Relaxed structures: GaAlAsSb

In GaAlAsSb, one Sb atom in 9 (next to 4 Ga) was replaced by Ge, Se or Bi. All runs used one cell of 36 atoms, in which the atoms and the lattice relaxed.

Ge substituting for Sb (next to 4 Ga) in GaAlAsSb (P3m1), 1 in 9, relaxed in r2SCAN (VASP):
{"group": "P31m", "cell": {"a": 7.193, "c": 20.518}, "sites": [["Al", "1a", 0, 0, 0.6728], ["Al", "2b", "1/3", "2/3", 0.6727], ["Al", "3c", 0, 0.3323, 0.336], ["Al", "3c", 0, 0.6665, 0.5156], ["As", "1a", 0, 0, 0.5523], ["As", "2b", "1/3", "2/3", 0.5524], ["As", "3c", 0, 0.3336, 0.7092], ["As", "3c", 0, 0.667, 0.8675], ["Ga", "1a", 0, 0, 0.1504], ["Ga", "2b", "1/3", "2/3", 0.1591], ["Ga", "3c", 0, 0.3328, 0.8298], ["Ga", "3c", 0, 0.6872, 0.9871], ["Ge", "1a", 0, 0, 0.0321], ["Sb", "2b", "1/3", "2/3", 0.0315], ["Sb", "3c", 0, 0.328, 0.2063], ["Sb", "3c", 0, 0.666, 0.3855]]}

Ge substituting for Sb (next to 4 Ga) in GaAlAsSb (P3m1), 1 in 9, relaxed in PBEsol (GPAW):
{"group": "P31m", "cell": {"a": 7.187, "c": 20.498}, "sites": [["Al", "1a", 0, 0, 0.6723], ["Al", "2b", "1/3", "2/3", 0.6723], ["Al", "3c", 0, 0.3325, 0.3361], ["Al", "3c", 0, 0.6665, 0.5149], ["As", "1a", 0, 0, 0.5516], ["As", "2b", "1/3", "2/3", 0.5517], ["As", "3c", 0, 0.3336, 0.7087], ["As", "3c", 0, 0.6666, 0.8676], ["Ga", "1a", 0, 0, 0.1514], ["Ga", "2b", "1/3", "2/3", 0.1596], ["Ga", "3c", 0, 0.3325, 0.8297], ["Ga", "3c", 0, 0.6863, 0.9878], ["Ge", "1a", 0, 0, 0.0328], ["Sb", "2b", "1/3", "2/3", 0.0321], ["Sb", "3c", 0, 0.3281, 0.2068], ["Sb", "3c", 0, 0.6661, 0.3853]]}

Se substituting for Sb (next to 4 Ga) in GaAlAsSb (P3m1), 1 in 9, relaxed in r2SCAN (VASP):
{"group": "P31m", "cell": {"a": 7.229, "c": 20.521}, "sites": [["Al", "1a", 0, 0, 0.6727], ["Al", "2b", "1/3", "2/3", 0.6723], ["Al", "3c", 0, 0.332, 0.3377], ["Al", "3c", 0, 0.6666, 0.5166], ["As", "1a", 0, 0, 0.5525], ["As", "2b", "1/3", "2/3", 0.5522], ["As", "3c", 0, 0.334, 0.7084], ["As", "3c", 0, 0.6698, 0.8652], ["Ga", "1a", 0, 0, 0.159], ["Ga", "2b", "1/3", "2/3", 0.1611], ["Ga", "3c", 0, 0.3346, 0.8285], ["Ga", "3c", 0, 0.6725, 0.9838], ["Sb", "2b", "1/3", "2/3", 0.0327], ["Sb", "3c", 0, 0.3329, 0.2071], ["Sb", "3c", 0, 0.6658, 0.3859], ["Se", "1a", 0, 0, 0.0302]]}

Se substituting for Sb (next to 4 Ga) in GaAlAsSb (P3m1), 1 in 9, relaxed in PBEsol (GPAW):
{"group": "P31m", "cell": {"a": 7.221, "c": 20.47}, "sites": [["Al", "1a", 0, 0, 0.6725], ["Al", "2b", "1/3", "2/3", 0.672], ["Al", "3c", 0, 0.3313, 0.3377], ["Al", "3c", 0, 0.6665, 0.5162], ["As", "1a", 0, 0, 0.5518], ["As", "2b", "1/3", "2/3", 0.5515], ["As", "3c", 0, 0.3341, 0.7078], ["As", "3c", 0, 0.6701, 0.8652], ["Ga", "1a", 0, 0, 0.159], ["Ga", "2b", "1/3", "2/3", 0.1615], ["Ga", "3c", 0, 0.3351, 0.8285], ["Ga", "3c", 0, 0.6723, 0.9845], ["Sb", "2b", "1/3", "2/3", 0.0333], ["Sb", "3c", 0, 0.3324, 0.2073], ["Sb", "3c", 0, 0.6652, 0.3857], ["Se", "1a", 0, 0, 0.0314]]}

Bi substituting for Sb (next to 4 Ga) in GaAlAsSb (P3m1), 1 in 9, relaxed in r2SCAN (VASP):
{"group": "P31m", "cell": {"a": 7.26, "c": 20.57}, "sites": [["Al", "1a", 0, 0, 0.672], ["Al", "2b", "1/3", "2/3", 0.6721], ["Al", "3c", 0, 0.3343, 0.3381], ["Al", "3c", 0, 0.6668, 0.516], ["As", "1a", 0, 0, 0.552], ["As", "2b", "1/3", "2/3", 0.552], ["As", "3c", 0, 0.3331, 0.7078], ["As", "3c", 0, 0.6659, 0.8644], ["Bi", "1a", 0, 0, 0.0324], ["Ga", "1a", 0, 0, 0.1637], ["Ga", "2b", "1/3", "2/3", 0.1605], ["Ga", "3c", 0, 0.3333, 0.8281], ["Ga", "3c", 0, 0.6604, 0.9834], ["Sb", "2b", "1/3", "2/3", 0.0319], ["Sb", "3c", 0, 0.3352, 0.2084], ["Sb", "3c", 0, 0.6674, 0.3861]]}

Bi substituting for Sb (next to 4 Ga) in GaAlAsSb (P3m1), 1 in 9, relaxed in PBEsol (GPAW):
{"group": "P31m", "cell": {"a": 7.25, "c": 20.543}, "sites": [["Al", "1a", 0, 0, 0.6716], ["Al", "2b", "1/3", "2/3", 0.6717], ["Al", "3c", 0, 0.3344, 0.3381], ["Al", "3c", 0, 0.6668, 0.5154], ["As", "1a", 0, 0, 0.5514], ["As", "2b", "1/3", "2/3", 0.5513], ["As", "3c", 0, 0.3331, 0.7074], ["As", "3c", 0, 0.666, 0.8645], ["Bi", "1a", 0, 0, 0.0331], ["Ga", "1a", 0, 0, 0.1641], ["Ga", "2b", "1/3", "2/3", 0.1608], ["Ga", "3c", 0, 0.3332, 0.8283], ["Ga", "3c", 0, 0.6605, 0.9841], ["Sb", "2b", "1/3", "2/3", 0.0325], ["Sb", "3c", 0, 0.3352, 0.2087], ["Sb", "3c", 0, 0.6675, 0.3859]]}
